Relaxed structures: Sc3Ga3Al2N8

One point defect at a time was put into Sc3Ga3Al2N8: Ga-on-Sc antisite (site 1 of 2); Ga-on-Sc antisite (site 2 of 2); Li interstitial. The perfect cell has 32 atoms. Its lattice was held, and the atoms relaxed.

Sc3Ga3Al2N8 (P-4), relaxed in r2SCAN:
{"group": "P-4", "cell": {"a": 4.615, "c": 9.177}, "sites": [["Al", "1a", 0, 0, 0], ["Al", "1b", 0, 0, 0.5], ["Ga", "1d", 0.5, 0.5, 0.5], ["Ga", "2g", 0, 0.5, 0.2543], ["N", "4h", 0.2246, 0.7553, 0.1247], ["N", "4h", 0.233, 0.2579, 0.3851], ["Sc", "1c", 0.5, 0.5, 0], ["Sc", "2g", 0, 0.5, 0.744]]}

Sc3Ga3Al2N8 (P-4), relaxed in PBEsol:
{"group": "P-4", "cell": {"a": 4.606, "c": 9.167}, "sites": [["Al", "1a", 0, 0, 0], ["Al", "1b", 0, 0, 0.5], ["Ga", "1d", 0.5, 0.5, 0.5], ["Ga", "2g", 0, 0.5, 0.2541], ["N", "4h", 0.2265, 0.755, 0.1248], ["N", "4h", 0.2341, 0.2574, 0.3844], ["Sc", "1c", 0.5, 0.5, 0], ["Sc", "2g", 0, 0.5, 0.7445]]}

A neutral Ga-on-Sc antisite (site 1 of 2) in Sc3Ga3Al2N8 (P-4), 32-atom cell, relaxed in r2SCAN:
32
Lattice="4.6148 -4.6148 0 -4.6148 -4.6148 0 0 4.6148 -9.1774" pbc="T T T"
Al 0.005 0.013 -9.154
Al 4.61 -0.013 -9.154
Sc -2.276 2.315 -9.149
Sc 2.276 2.3 -9.149
N -1.133 -3.577 -8.032
N -3.53 -1.075 -7.968
N 1.133 -1.038 -8.032
N -1.085 1.075 -7.968
Ga 2.307 0 -6.858
Sc 0 -2.307 -6.824
Ga -2.307 0 -6.828
Ga 0 2.307 -6.841
N 3.469 -1.132 -5.715
N 1.145 1.132 -5.715
N 1.191 -3.542 -5.641
N -1.191 -1.073 -5.641
Al 0.008 -4.645 -4.615
Ga -2.329 -2.302 -4.611
Ga 2.329 -2.313 -4.611
Al -0.008 0.03 -4.615
N -1.09 -3.446 -3.571
N 1.09 -1.169 -3.571
N 1.07 -5.813 -3.523
N 3.545 -3.416 -3.523
Ga 0 -2.307 -2.371
Ga 0 -6.922 -2.3
Sc -2.307 -4.615 -2.344
Sc 2.307 -4.615 -2.349
N 1.025 -3.482 -1.155
N -1.025 -1.132 -1.155
N -1.055 -5.738 -1.106
N -3.56 -3.491 -1.106

A neutral Ga-on-Sc antisite (site 1 of 2) in Sc3Ga3Al2N8 (P-4), 32-atom cell, relaxed in PBEsol:
32
Lattice="4.6064 -4.6064 0 -4.6064 -4.6064 0 0 4.6064 -9.1669" pbc="T T T"
Al 0.005 0.013 -9.144
Al 4.602 -0.013 -9.144
Sc -2.274 2.31 -9.141
Sc 2.274 2.297 -9.141
N -1.132 -3.562 -8.023
N -3.519 -1.078 -7.962
N 1.132 -1.044 -8.023
N -1.087 1.078 -7.962
Sc 0 -2.303 -6.821
Ga -2.303 0 -6.825
Ga 2.303 0 -6.85
Ga 0 2.303 -6.837
N 3.462 -1.132 -5.71
N 1.144 1.132 -5.71
N 1.186 -3.531 -5.64
N -1.186 -1.076 -5.64
Al 0.008 -4.635 -4.608
Ga -2.323 -2.298 -4.604
Ga 2.323 -2.309 -4.604
Al -0.008 0.029 -4.608
N -1.092 -3.441 -3.559
N 1.092 -1.165 -3.559
N 1.073 -5.8 -3.513
N 3.534 -3.412 -3.513
Ga 0 -2.303 -2.365
Ga 0 -6.91 -2.297
Sc -2.303 -4.606 -2.337
Sc 2.303 -4.606 -2.342
N 1.032 -3.475 -1.154
N -1.032 -1.132 -1.154
N -1.061 -5.729 -1.107
N -3.546 -3.484 -1.107

A neutral Ga-on-Sc antisite (site 2 of 2) in Sc3Ga3Al2N8 (P-4), 32-atom cell, relaxed in r2SCAN:
{"group": "I-4", "cell": {"a": 6.526, "c": 18.355}, "sites": [["Al", "2c", 0, 0.5, 0.25], ["Al", "2d", 0, 0.5, 0.75], ["Al", "4f", 0, 0.5, 0.5017], ["Ga", "2b", 0, 0, 0.5], ["Ga", "4e", 0, 0, 0.2483], ["Ga", "8g", 0.2488, 0.7511, 0.3739], ["N", "8g", 0.0093, 0.7352, 0.9371], ["N", "8g", 0.0106, 0.2571, 0.1908], ["N", "8g", 0.012, 0.7436, 0.4415], ["N", "8g", 0.0131, 0.2532, 0.6929], ["Sc", "2a", 0, 0, 0], ["Sc", "8g", 0.2457, 0.7537, 0.6265]]}

A neutral Ga-on-Sc antisite (site 2 of 2) in Sc3Ga3Al2N8 (P-4), 32-atom cell, relaxed in PBEsol:
{"group": "I-4", "cell": {"a": 6.514, "c": 18.334}, "sites": [["Al", "2c", 0, 0.5, 0.25], ["Al", "2d", 0, 0.5, 0.75], ["Al", "4f", 0, 0.5, 0.5015], ["Ga", "2b", 0, 0, 0.5], ["Ga", "4e", 0, 0, 0.2484], ["Ga", "8g", 0.2489, 0.7509, 0.3739], ["N", "8g", 0.0085, 0.7362, 0.9371], ["N", "8g", 0.0098, 0.2567, 0.1906], ["N", "8g", 0.0113, 0.744, 0.4413], ["N", "8g", 0.0124, 0.253, 0.6925], ["Sc", "2a", 0, 0, 0], ["Sc", "8g", 0.2459, 0.7535, 0.6264]]}

A neutral Li interstitial in Sc3Ga3Al2N8 (P-4), 32-atom cell, relaxed in r2SCAN:
33
Lattice="4.6148 -4.6148 0 -4.6148 -4.6148 0 0 4.6148 -9.1774" pbc="T T T"
Al -0.039 -0.036 -9.147
Al 4.588 -0.032 -9.147
Sc -2.326 2.262 -9.15
Sc 2.261 2.285 -9.15
N -1.183 -3.63 -8.033
N 1.117 -1.053 -8.033
N -3.515 -1.05 -7.981
N -1.165 0.982 -7.981
Sc -0.033 -2.341 -6.955
Ga -2.34 -0.034 -6.795
Ga 2.275 -0.034 -6.836
Sc -0.033 2.273 -6.832
N 1.116 -3.536 -5.58
N -1.181 -1.146 -5.58
N 3.394 -1.111 -5.628
N 1.156 1.043 -5.628
Al -0.04 -4.725 -4.554
Ga -2.42 -2.35 -4.553
Ga 2.355 -2.332 -4.553
Al -0.026 0.042 -4.554
Li -0.033 -2.341 -4.545
N 1.03 -5.851 -3.488
N -1.091 -3.453 -3.51
N 3.519 -3.446 -3.488
N 1.026 -1.23 -3.51
Ga -0.033 -6.956 -2.259
Sc -2.34 -4.649 -2.321
Sc 2.275 -4.649 -2.313
Ga -0.033 -2.341 -2.189
N -1.075 -5.77 -1.113
N -3.605 -3.528 -1.113
N 1.003 -3.533 -1.101
N -1.068 -1.15 -1.101

A neutral Li interstitial in Sc3Ga3Al2N8 (P-4), 32-atom cell, relaxed in PBEsol:
33
Lattice="4.6064 -4.6064 0 -4.6064 -4.6064 0 0 4.6064 -9.1669" pbc="T T T"
Al -0.041 -0.036 -9.136
Al 4.582 -0.031 -9.136
Sc -2.321 2.258 -9.14
Sc 2.256 2.281 -9.14
N -1.183 -3.614 -8.026
N -3.506 -1.056 -7.972
N 1.117 -1.06 -8.026
N -1.165 0.989 -7.972
Sc -0.033 -2.337 -6.949
Ga -2.336 -0.034 -6.786
Ga 2.271 -0.034 -6.831
Sc -0.033 2.269 -6.828
N 1.111 -3.525 -5.58
N -1.176 -1.149 -5.58
N 3.389 -1.114 -5.63
N 1.152 1.046 -5.63
Al -0.039 -4.718 -4.549
Ga -2.417 -2.347 -4.547
Li -0.033 -2.337 -4.537
Ga 2.351 -2.327 -4.547
Al -0.026 0.044 -4.549
N 1.034 -5.839 -3.476
N -1.094 -3.449 -3.5
N 3.507 -3.442 -3.476
N 1.028 -1.225 -3.5
Ga -0.033 -6.943 -2.253
Sc -2.336 -4.64 -2.318
Sc 2.271 -4.64 -2.307
Ga -0.033 -2.337 -2.184
N -1.084 -5.76 -1.113
N -3.588 -3.521 -1.113
N 1.01 -3.527 -1.1
N -1.076 -1.147 -1.1
